Relaxed structures: WReS4

Sheets with different numbers of (010) layers were taken from layered WReS4, stacked as in the bulk. Indices refer to the conventional cell of the ordered crystal (Pmmn). On the hexagonal axes of the simpler crystal in which W and Re aren't told apart, (010) is of the type {0001}. Each sheet stands free in vacuum, and its atoms and in-plane lattice relaxed.

WReS4 (Pmmn), relaxed in rVV10 (our DFT code):
{"group": "Pmmn", "origin": 2, "cell": {"a": 3.195, "b": 12.422, "c": 5.574}, "sites": [["Re", "2b", 0.25, 0.75, 0.0987], ["S", "4e", 0.25, 0.1272, 0.0877], ["S", "4e", 0.25, 0.618, 0.4136], ["W", "2a", 0.25, 0.25, 0.438]]}

WReS4 (Pmmn), relaxed in vdW-DF3-opt2 (Quantum ESPRESSO):
{"group": "Pmmn", "origin": 2, "cell": {"a": 3.137, "b": 12.303, "c": 5.479}, "sites": [["Re", "2b", 0.25, 0.75, 0.0991], ["S", "4e", 0.25, 0.126, 0.0871], ["S", "4e", 0.25, 0.6167, 0.4135], ["W", "2a", 0.25, 0.25, 0.4373]]}

A sheet of WReS4 (Pmmn), 1 layer, relaxed in r2SCAN+rVV10 (our DFT code):
6
Lattice="3.1391 0 0 0 5.5208 0 0 0 16.282" pbc="T T F"
S 1.57 2.284 6.518
S 0 5.034 6.649
Re 1.57 0.562 8.141
W 0 3.091 8.141
S 0 5.034 9.633
S 1.57 2.284 9.764

A sheet of WReS4 (Pmmn), 1 layer, relaxed in rVV10 (our DFT code):
6
Lattice="3.1736 0 0 0 5.5991 0 0 0 16.282" pbc="T T F"
S 1.587 2.318 6.486
S 0 5.102 6.626
Re 1.587 0.575 8.141
W 0 3.131 8.141
S 0 5.102 9.656
S 1.587 2.318 9.796

A sheet of WReS4 (Pmmn), 1 layer, relaxed in vdW-DF3-opt2 (Quantum ESPRESSO):
6
Lattice="3.1125 0 0 0 5.5042 0 0 0 16.282" pbc="T T F"
S 1.556 2.277 6.483
S 0 5.016 6.63
Re 1.556 0.571 8.141
W 0 3.076 8.141
S 0 5.016 9.651
S 1.556 2.277 9.799

A sheet of WReS4 (Pmmn), 2 layers, relaxed in r2SCAN+rVV10 (our DFT code):
12
Lattice="3.1515 0 0 0 5.5066 0 0 0 22.4947" pbc="T T F"
S 1.576 2.272 6.53
S 0 5.018 6.653
Re 1.576 0.545 8.143
W 0 3.085 8.146
S 0 5.02 9.645
S 1.576 2.271 9.761
S 0 3.236 12.733
S 1.576 0.486 12.849
W 1.576 2.421 14.349
Re 0 4.962 14.351
S 1.576 0.488 15.841
S 0 3.235 15.964

A sheet of WReS4 (Pmmn), 2 layers, relaxed in rVV10 (our DFT code):
12
Lattice="3.1916 0 0 0 5.5814 0 0 0 22.4947" pbc="T T F"
S 1.596 2.313 6.497
S 0 5.093 6.624
Re 1.596 0.562 8.138
W 0 3.135 8.14
S 0 5.094 9.665
S 1.596 2.312 9.784
S 0 3.269 12.71
S 1.596 0.487 12.829
W 1.596 2.447 14.354
Re 0 5.02 14.357
S 1.596 0.489 15.871
S 0 3.268 15.998

A sheet of WReS4 (Pmmn), 2 layers, relaxed in vdW-DF3-opt2 (Quantum ESPRESSO):
12
Lattice="3.1331 0 0 0 5.4847 0 0 0 22.4947" pbc="T T F"
S 1.567 2.267 6.528
S 0 5.001 6.658
Re 1.567 0.549 8.168
W 0 3.077 8.172
S 0 5.003 9.695
S 1.567 2.266 9.817
S 0 3.219 12.678
S 1.567 0.481 12.799
W 1.567 2.408 14.323
Re 0 4.936 14.327
S 1.567 0.484 15.837
S 0 3.218 15.966

A sheet of WReS4 (Pmmn), 3 layers, relaxed in r2SCAN+rVV10 (our DFT code):
18
Lattice="3.1549 0 0 0 5.5035 0 0 0 28.7075" pbc="T T F"
S 1.577 2.277 6.536
S 0 5.022 6.657
Re 1.577 0.548 8.147
W 0 3.09 8.15
S 0 5.023 9.649
S 1.577 2.275 9.763
S 0 3.228 12.741
S 1.577 0.48 12.855
W 1.577 2.41 14.354
Re 0 4.958 14.354
S 1.577 0.48 15.853
S 0 3.228 15.966
S 1.577 2.275 18.945
S 0 5.023 19.059
Re 1.577 0.548 20.56
W 0 3.09 20.558
S 0 5.022 22.051
S 1.577 2.277 22.171

A sheet of WReS4 (Pmmn), 3 layers, relaxed in rVV10 (our DFT code):
18
Lattice="3.1931 0 0 0 5.5791 0 0 0 28.7075" pbc="T T F"
S 1.597 2.312 6.494
S 0 5.09 6.62
Re 1.597 0.56 8.135
W 0 3.132 8.137
S 0 5.091 9.661
S 1.597 2.31 9.78
S 0 3.267 12.714
S 1.597 0.485 12.828
W 1.597 2.438 14.354
Re 0 5.023 14.354
S 1.597 0.485 15.879
S 0 3.267 15.994
S 1.597 2.31 18.927
S 0 5.091 19.046
Re 1.597 0.56 20.573
W 0 3.132 20.571
S 0 5.09 22.087
S 1.597 2.312 22.214

A sheet of WReS4 (Pmmn), 3 layers, relaxed in vdW-DF3-opt2 (Quantum ESPRESSO):
18
Lattice="3.1313 0 0 0 5.4817 0 0 0 28.7075" pbc="T T F"
S 1.566 2.268 6.539
S 0 4.999 6.67
Re 1.566 0.552 8.182
W 0 3.075 8.185
S 0 5.001 9.709
S 1.566 2.266 9.834
S 0 3.216 12.713
S 1.566 0.478 12.826
W 1.566 2.395 14.354
Re 0 4.941 14.354
S 1.566 0.478 15.881
S 0 3.216 15.994
S 1.566 2.266 18.874
S 0 5.001 18.999
Re 1.566 0.552 20.525
W 0 3.075 20.523
S 0 4.999 22.037
S 1.566 2.268 22.169
